Ni3Pb (P63/mmc)

Ni3Pb was modelled from Fe3Sn (P63/mmc) by replacing Sn by Pb, then replacing Fe by Ni.

Our DFT code relaxed the cell in r2SCAN, with our DFT code's soft PAW datasets, plane waves to 500 eV, Gaussian smearing of 0.1 eV. A copy was also relaxed with the hybrid HSE06 (our DFT code), PBEsol (our DFT code) and the machine-learned potential MACE-MPA-0.

Computing times, on virtual CPUs of a shared AMD EPYC server
Method | k-points | One run
r2SCAN (our DFT code) | 8×8×9 | 41 s on 1 CPU
PBEsol (our DFT code) | 8×8×9 | 26 s on 1 CPU
MS-B86bl (VASP) | 8×8×9 | not given
r2SCAN (our DFT code, second run) | 8×8×9 | 22 s on 1 CPU
HSE06 (our DFT code) | 7×7×7 | 31 s on 6 CPUs
MACE-MPA-0 | n/a | under 1 s on 1 CPU
PBEsol+DMFT (w2dynamics) | 10×10×10 | not given
One run is the wall time to compute the 8-atom cell from scratch, at fixed geometry with those k-points, plus any analysis of its bands, orbitals and charges, which differs between methods. DMFT's k-points and times are for primitive cells, which can have fewer atoms, and one run covers its bands and all the iterations of its loop.

The properties listed below are for a state with no moment on Ni. HSE06 tends to make a metal's bands too wide and its moments too large, so a GGA is often nearer to measurement. The density of states is a broadened average over interpolated bands, and can be 20% or more from the value at the Fermi level itself.

The crystal is hexagonal (P63/mmc). Its primitive cell in POSCAR format:
Ni3Pb
1.0
5.3802 0 0
-2.6901 4.6594 0
0 0 4.255
Ni Pb
6 2
Direct
0.8453 0.6907 0.25
0.1547 0.3093 0.75
0.1547 0.8453 0.75
0.8453 0.1547 0.25
0.3093 0.1547 0.25
0.6907 0.8453 0.75
0.3333 0.6667 0.25
0.6667 0.3333 0.75

Property | r2SCAN | HSE06 | PBEsol | MACE-MPA-0
Formation energy (eV/atom) | 0.166 | 0.134 | 0.102 | 0.139
Volume per atom (Å³) | 13.33 | 13.22 | 13.17 | 13.93
Bulk modulus (GPa) | n/a | 160 | 165 | 115
Density of states at E_F (states/eV per atom) | 0.67 | 0.34 | 0.69 | n/a
Shear modulus (GPa) | n/a | 59 | 60 | 44
Debye temperature from elasticity (K) | n/a | 313 | 315 | 273

It has no band gap in r2SCAN, and the states at the Fermi level are mainly Ni d. It has none in HSE06 either. The force field EAM disagrees on the volume per atom, giving 16.55 Å³. Dynamical mean-field theory (PBEsol+DMFT in w2dynamics; U = 8.5 eV and J = 0.93 eV on Ni d) describes the paramagnet at 600 K. Such results depend on U and J. The paramagnet is a Fermi liquid. It has a mass enhancement of 1.6 and no large unscreened d moment.

At 0 K, r2SCAN finds no imaginary vibration at the zone centre. In r2SCAN it is unstable against its elements.